Tetragonal BaAgAl6 from first principles

This crystal was derived from BaAgGa6 (P4/mmm) by replacing Ga by Zn, then replacing Zn by Al.

r2SCAN: meta-GGA DFT (VASP), gave the structure
PET-OMAD-S: machine-learned potential, relaxed for itself
SOGGA: plane-wave DFT (VASP), relaxed for itself

Computing times, on virtual CPUs of a shared Intel Xeon server
Method | k-points | One run
r2SCAN (VASP) | 9×9×5 | not given
r2SCAN (GPAW) | 9×9×5 | 2.1 min on 4 CPUs
SOGGA (VASP) | 9×9×5 | not given
MS2 (VASP) | 9×9×5 | not given
HSE06 (VASP) | 8×8×4 | not given
PET-OMAD-S | n/a | under 1 s on 1 CPU
One run is the wall time to compute the 8-atom cell from scratch, at fixed geometry with those k-points, plus any analysis of its bands, orbitals and charges, which differs between methods. HSE06 (VASP) takes its exact exchange from every second k-point along each axis.

SOGGA is a GGA for solids, which keeps the gradient expansion to second order. The density of states is a broadened average over interpolated bands, and can be 20% or more from the value at the Fermi level itself.

Tetragonal, P4/mmm (No. 123), with a = 4.537 Å, c = 8.360 Å
Al 2h (1/2, 1/2, 0.158), 4i (0, 1/2, 0.333)
Ag 1b (0, 0, 1/2)
Ba 1a (0, 0, 0)

At 0 K, PET-OMAD-S finds a vibration that is very soft or unstable.

Method | Formation energy (eV/atom) | Volume per atom (Å³) | Bulk modulus (GPa) | Density of states at E_F (states/eV per atom)
r2SCAN | −0.190 | 21.51 | n/a | 0.27
PET-OMAD-S | −0.151 | 21.15 | 60 | n/a
SOGGA | −0.143 | 20.85 | n/a | 0.29

It has no band gap in r2SCAN. It has none in HSE06 either.